Relaxed structures: Cu2CdSiS2Se2

In Cu2CdSiS2Se2, a fraction x of the Se atoms was replaced by Te. Every composition used one cell of 8 atoms with 2 of these sites, and the atoms and the lattice relaxed.

Cu2CdSiS2TeSe (P1), relaxed in PBEsol:
8
Lattice="6.006 -2.8463 0.03 5.9808 2.7927 -0.0001 -2.5356 -0.0155 5.057" pbc="T T T"
Cd 5.915 -0.107 0.034
Se 3.986 1.586 0.713
Cu 2.305 0.028 1.523
S 6.501 -1.55 2.038
Si 4.72 -2.702 2.489
S 2.943 -1.557 3.008
Cu 7.24 -0.152 3.646
Te 5.474 1.533 4.381

Cu2CdSiS2TeSe (P1), relaxed in r2SCAN:
8
Lattice="6.0473 -2.8746 0.0261 6.022 2.8206 -0.0059 -2.5573 -0.0171 5.1011" pbc="T T T"
Cd 5.953 -0.113 0.034
Se 4.031 1.616 0.732
Cu 2.323 0.029 1.525
S 6.522 -1.579 2.057
Si 4.75 -2.733 2.508
S 2.987 -1.583 3.024
Cu 7.281 -0.142 3.669
Te 5.492 1.552 4.401
